Computed properties of Zr3SnSe8 (R-3m)

This crystal was derived from HfSe2 (R-3m) by replacing Hf by Sn, then replacing 75% of the Sn by Zr in an ordered pattern.

Method
r2SCAN+D3(BJ): meta-GGA DFT, gave the structure
rVV10: plane-wave DFT, relaxed for itself
HSE06+D3(BJ): hybrid DFT, relaxed for itself

Computing times, on virtual CPUs of a shared AMD EPYC server
Method | k-points | One run
r2SCAN+D3(BJ) | 5×5×5 | 69 s on 1 CPU
rVV10 | 5×5×5 | 53 s on 1 CPU
HISS | 5×5×5 | 69 s on 8 CPUs
HSE06+D3(BJ) | 5×5×5 | 64 s on 8 CPUs
One run is the wall time to compute the 12-atom cell from scratch, at fixed geometry with those k-points, plus any analysis of its bands, orbitals and charges, which differs between methods.

HSE06+D3(BJ): In tests on layered crystals, this functional made a layer's own lattice about 1% too small, and put the layers about 3% too close. HSE06+D3(BJ) tends to make a metal's bands too wide and its moments too large, so a GGA is often nearer to measurement. The density of states is a broadened average over interpolated bands, and can be 20% or more from the value at the Fermi level itself.

Structure
data_Zr3SnSe8
_symmetry_space_group_name_H-M 'R-3m'
_symmetry_Int_Tables_number 166
_cell_length_a 7.62
_cell_length_b 7.62
_cell_length_c 18.866
_cell_angle_alpha 90
_cell_angle_beta 90
_cell_angle_gamma 120
loop_
_atom_site_label
_atom_site_fract_x
_atom_site_fract_y
_atom_site_fract_z
Se1 0 0 0.2509
Se2 0.1679 0.3359 0.0834
Sn1 0 0 0
Zr1 0 0.5 0

Stability
At 0 K, r2SCAN+D3(BJ) finds no imaginary vibration at the zone centre. Its r2SCAN+D3(BJ) energy of mixing from SnSe2 and ZrSe2 in the R-3m structure is +44 meV/atom.

Properties
Property | r2SCAN+D3(BJ) | rVV10 | HSE06+D3(BJ)
Formation energy (eV/atom) | −1.242 | −1.013 | −1.206
Volume per atom (Å³) | 26.35 | 27.01 | 24.65
Bulk modulus (GPa) | n/a | 33 | n/a
Density of states within 0.4 eV of E_F (states/eV per atom) | 0.18 | 0.28 | n/a
Shear modulus (GPa) | n/a | 12 | n/a

It has no band gap in r2SCAN+D3(BJ), and the states at the Fermi level are mainly Se p.